MgPt2In (Fm-3m)

MgPt2In was built from ScPt2In (Fm-3m) by replacing Sc by Mg.

Method
VASP relaxed the cell in r2SCAN, with PBE PAW potentials (Mg, In_d, Pt), a 450 eV cutoff, Gaussian smearing of 0.1 eV. That geometry also served for the hybrid HSE06 (VASP). A copy was also relaxed with PBEsol (VASP) and the machine-learned potential SevenNet-0.

Computing times, on virtual CPUs of a shared Intel Xeon server
Method | k-points | One run
r2SCAN (VASP) | 10×10×10 | not given
r2SCAN (GPAW) | 10×10×10 | 2.4 min on 2 CPUs
PBEsol (VASP) | 10×10×10 | not given
SCAN (GPAW) | 10×10×10 | 2 min on 2 CPUs
mBEEF (VASP) | 10×10×10 | not given
HSE06 (VASP) | 8×8×8 | not given
SevenNet-0 | n/a | under 1 s on 1 CPU
One run is the wall time to compute the 4-atom cell from scratch, at fixed geometry with those k-points, plus any analysis of its bands, orbitals and charges, which differs between methods. HSE06 (VASP) takes its exact exchange from every second k-point along each axis.

A machine-learned potential finds that this structure, once disturbed, distorts and gains at least 23 meV per atom. The Fermi velocity is from interpolated bands, which at times puts it 10 to 20% too low. HSE06 tends to make a metal's bands too wide and its moments too large, so a GGA is often nearer to measurement. The density of states is a broadened average over interpolated bands, and can be 20% or more from the value at the Fermi level itself.

Structure
The crystal is cubic, Fm-3m (No. 225), with a = 6.438 Å. Its sites are Mg 4a (0, 0, 0); In 4b (0, 0, 1/2); Pt 8c (1/4, 1/4, 1/4).

Properties
Formation energy (eV/atom): r2SCAN gives −0.720, PBEsol gives −0.636, SevenNet-0 gives −0.653
Volume per atom (Å³): r2SCAN gives 16.68, PBEsol gives 16.46, SevenNet-0 gives 17.24
Density of states at E_F (states/eV per atom): r2SCAN gives 0.37, HSE06 gives 0.32, PBEsol gives 0.40
Highest phonon at Γ (cm⁻¹): PBEsol gives 264, SevenNet-0 gives 214
Mean Fermi velocity (10⁵ m/s): r2SCAN gives 9.6, HSE06 gives 11.2, PBEsol gives 8.9

It has no band gap in r2SCAN, and the states at the Fermi level are mainly Pt d. It has none in HSE06 either.

Stability
At 0 K, PBEsol finds it unstable against strain.